Crystal record: SrPdFeAl5 (Imm2)

This crystal was modelled from SrPdNiAl5 (Imm2) by replacing Ni by Fe.

Our DFT code relaxed the cell in r2SCAN, with our DFT code's soft PAW datasets, plane waves to 500 eV, Gaussian smearing of 0.1 eV. That geometry also served for LDA (VASP). A copy was also relaxed with PBEsol (our DFT code) and the machine-learned potential PET-OMat-S.

Computing times, on virtual CPUs of a shared AMD EPYC server
Method | k-points | One run
r2SCAN (our DFT code) | 11×11×11 | 1.9 min on 4 CPUs
PBEsol (our DFT code) | 11×11×11 | 2.8 min on 2 CPUs
LDA (VASP) | 11×11×11 | not given
HLE17 (VASP) | 11×11×11 | not given
r2SCAN+rVV10 (our DFT code) | 11×11×11 | 3.1 min on 2 CPUs
PET-OMat-S | n/a | under 1 s on 1 CPU
One run is the wall time to compute the 8-atom cell from scratch, at fixed geometry with those k-points, plus any analysis of its bands, orbitals and charges, which differs between methods.

r2SCAN tends to overstate a metal's moments. The density of states is a broadened average over interpolated bands, and can be 20% or more from the value at the Fermi level itself. The spins were started parallel, and another order may lie lower.

The crystal is orthorhombic (Imm2). Its primitive cell in POSCAR format:
SrPdFeAl5
1.0
-2.0222 3.6868 4.994
2.0222 -3.6868 4.994
2.0222 3.6868 -4.994
Al Fe Sr Pd
5 1 1 1
Direct
0.4921 0.9921 0.5
0.5206 0.3375 0.1831
0.1545 0.3375 0.8169
0.8466 0.6558 0.1908
0.4651 0.6558 0.8092
0.2593 0.7593 0.5
0.9966 0.9966 0
0.7337 0.2337 0.5

Formation energy (eV/atom): r2SCAN gives −0.408, PBEsol gives −0.422, PET-OMat-S gives −0.413
Spin moment per atom (μB): r2SCAN gives 0.28, PBEsol gives 0.08, LDA gives 0.07
Volume per atom (Å³): r2SCAN gives 18.62, PBEsol gives 18.01, PET-OMat-S gives 18.70
Bulk modulus (GPa): r2SCAN gives 74, PBEsol gives 75, PET-OMat-S gives 66
Density of states at E_F (states/eV per atom): r2SCAN gives 0.38, PBEsol gives 0.61, LDA gives 0.65
Shear modulus (GPa): r2SCAN gives 49, PBEsol gives 41, PET-OMat-S gives 37

It has no band gap in r2SCAN.

At 0 K, PBEsol finds no imaginary vibration at the zone centre.